Cubic Sr2Au6Ge from first principles

Sr2Au6Ge was modelled from Sr2Au6Sn (Fm-3m) by replacing Sn by Ge.

Method
Structure relaxed by r2SCAN in the program VASP. Relaxed separately: PBEsol (VASP) and the machine-learned potential PET-MAD-S 1.6.

Computing times, on virtual CPUs of a shared Intel Xeon server
Method | k-points | One run
r2SCAN (VASP) | 5×5×5 | not given
r2SCAN (GPAW) | 5×5×5 | 6.5 min on 4 CPUs
PBEsol (VASP) | 5×5×5 | not given
TPSS (VASP) | 5×5×5 | not given
MS1 (VASP) | 5×5×5 | not given
PET-MAD-S 1.6 | n/a | under 1 s on 1 CPU
One run is the wall time to compute the 9-atom cell from scratch, at fixed geometry with those k-points, plus any analysis of its bands, orbitals and charges, which differs between methods.

A machine-learned potential finds that this structure, once disturbed, distorts and gains at least 41 meV per atom. The density of states is a broadened average over interpolated bands, and can be 20% or more from the value at the Fermi level itself.

Properties
Formation energy (eV/atom): r2SCAN gives −0.530, PBEsol gives −0.464, PET-MAD-S 1.6 gives −0.538
Volume per atom (Å³): r2SCAN gives 22.46, PBEsol gives 21.72, PET-MAD-S 1.6 gives 22.47
Bulk modulus (GPa): PET-MAD-S 1.6 gives 73
Density of states at E_F (states/eV per atom): r2SCAN gives 0.31, PBEsol gives 0.32

It has no band gap in r2SCAN, and the states at the Fermi level are mainly Au p and Au d.

Stability
At 0 K, PET-MAD-S 1.6 finds a vibration that is very soft or unstable.

Structure
data_Sr2Au6Ge
_symmetry_space_group_name_H-M 'Fm-3m'
_symmetry_Int_Tables_number 225
_cell_length_a 9.315
_cell_length_b 9.315
_cell_length_c 9.315
_cell_angle_alpha 90
_cell_angle_beta 90
_cell_angle_gamma 90
loop_
_atom_site_label
_atom_site_fract_x
_atom_site_fract_y
_atom_site_fract_z
Sr1 0.25 0.25 0.25
Ge1 0 0 0
Au1 0 0 0.2781